Relaxed structures: B13C2

In B13C2, every C atom was replaced by Si or Ge. Each began in the structure of B13C2, and the atoms and the lattice relaxed within its symmetry.

B13C2 (R-3m), relaxed in PBE (our DFT code):
{"group": "R-3m", "cell": {"a": 5.656, "c": 12.12}, "sites": [["B", "3b", 0, 0, 0.5], ["B", "18h", 0.0098, 0.5049, 0.3085], ["B", "18h", 0.1054, 0.2109, 0.8868], ["C", "6c", 0, 0, 0.3809]]}

B13C2 (R-3m), relaxed in RPBE (VASP):
{"group": "R-3m", "cell": {"a": 5.688, "c": 12.193}, "sites": [["B", "3b", 0, 0, 0.5], ["B", "18h", 0.01, 0.505, 0.3085], ["B", "18h", 0.1055, 0.211, 0.8868], ["C", "6c", 0, 0, 0.381]]}

B13Si2 (R-3m), unstable to distortion according to a learned potential, relaxed in RPBE (VASP):
{"group": "R-3m", "cell": {"a": 6.265, "c": 12.189}, "sites": [["B", "3b", 0, 0, 0.5], ["B", "18h", 0.0344, 0.5172, 0.6939], ["B", "18h", 0.1037, 0.2074, 0.8817], ["Si", "6c", 0, 0, 0.3443]]}

B13Ge2 (R-3m), unstable to distortion according to a learned potential, relaxed in RPBE (VASP):
{"group": "R-3m", "cell": {"a": 6.348, "c": 12.286}, "sites": [["B", "3b", 0, 0, 0.5], ["B", "18h", 0.0402, 0.5201, 0.6939], ["B", "18h", 0.1035, 0.2069, 0.8818], ["Ge", "6c", 0, 0, 0.3419]]}
